Tetragonal Fe6IrPtAl8 from first principles

This crystal was derived from Fe3PtAl4 (P4/mmm) by replacing 50% of the Pt by Ir in an ordered pattern.

How was it computed?
The geometry is from PBEsol (VASP, 450 eV cutoff) under symmetry constraints. Values from the machine-learned potential MACE-MPA-0 follow a separate relaxation.

Computing times, on virtual CPUs of a shared Intel Xeon server
Method | k-points | One run
PBEsol (VASP) | 6×6×6 | not given
MACE-MPA-0 | n/a | under 1 s on 1 CPU
PBEsol+DMFT (w2dynamics) | 6×6×6 | 19 min on 8 CPUs
One run is the wall time to compute the 16-atom cell from scratch, at fixed geometry with those k-points, plus any analysis of its bands, orbitals and charges, which differs between methods. DMFT's k-points and times are for primitive cells, which can have fewer atoms, and one run covers its bands and all the iterations of its loop.

The density of states is a broadened average over interpolated bands, and can be 20% or more from the value at the Fermi level itself. Bulk Fe6IrPtAl8 was computed with parallel spins. At its relaxed geometry under PBEsol, one antiparallel start ends about 35 meV per magnetic atom higher, and no other order was tried.

Where are the atoms?
Tetragonal, I4/mmm (No. 139), with a = 5.788 Å, c = 11.523 Å
Al 16m (0.253, 0.253, 0.1309)
Fe 4d (0, 1/2, 1/4), 4c (0, 1/2, 0), 4e (0, 0, 0.2474)
Ir 2b (0, 0, 1/2)
Pt 2a (0, 0, 0)

What is known of its stability?
At 0 K, MACE-MPA-0 finds no imaginary vibration in a supercell of 64 atoms.

What does the calculation predict?
Property | PBEsol | MACE-MPA-0
Formation energy (eV/atom) | −0.540 | −0.503
Spin moment per atom (μB) | 0.19 | n/a
Volume per atom (Å³) | 12.06 | 12.35
Bulk modulus (GPa) | n/a | 172
Density of states within 0.4 eV of E_F (states/eV per atom) | 0.84 | n/a

It has no band gap in PBEsol, and the states at the Fermi level are mainly Fe d. r2SCAN in the program GPAW has no result, as it didn't converge within the allowed steps. Dynamical mean-field theory (PBEsol+DMFT in w2dynamics; U = 6.6 eV and J = 0.82 eV on Fe d) describes the paramagnet at 600 K. Such results depend on U and J. The paramagnet is a Fermi liquid. It has a mass enhancement of 1.6 and no large unscreened d moment.